Relaxed structures: Sr2Fe2O5

In Sr2Fe2O5, the spins of the Fe atoms were started parallel, alternating in sign from one plane of Fe to the next, or absent. Indices refer to the conventional cell of the ordered crystal (P4/mmm). The atoms, the lattice and the sizes of the moments relaxed in each state.

Sr2Fe2O5 (P4/mmm), spins ferromagnetic, relaxed in PBE (VASP):
{"group": "P4/mmm", "cell": {"a": 5.557, "c": 3.725}, "sites": [["Fe", "1b", 0, 0, 0.5], ["Fe", "1d", 0.5, 0.5, 0.5], ["O", "1a", 0, 0, 0], ["O", "4k", 0.2641, 0.2641, 0.5], ["Sr", "2f", 0, 0.5, 0]]}

Sr2Fe2O5 (P4/mmm), spins alternating (100) planes, relaxed in PBE (VASP):
{"group": "P4/mmm", "cell": {"a": 5.553, "c": 3.763}, "sites": [["Fe", "1b", 0, 0, 0.5], ["Fe", "1d", 0.5, 0.5, 0.5], ["O", "1a", 0, 0, 0], ["O", "4k", 0.2659, 0.2659, 0.5], ["Sr", "2f", 0, 0.5, 0]]}

Sr2Fe2O5 (P4/mmm), no spin, relaxed in PBE (VASP):
{"group": "P4/mmm", "cell": {"a": 5.324, "c": 3.848}, "sites": [["Fe", "1b", 0, 0, 0.5], ["Fe", "1d", 0.5, 0.5, 0.5], ["O", "1a", 0, 0, 0], ["O", "4k", 0.2562, 0.2562, 0.5], ["Sr", "2f", 0, 0.5, 0]]}
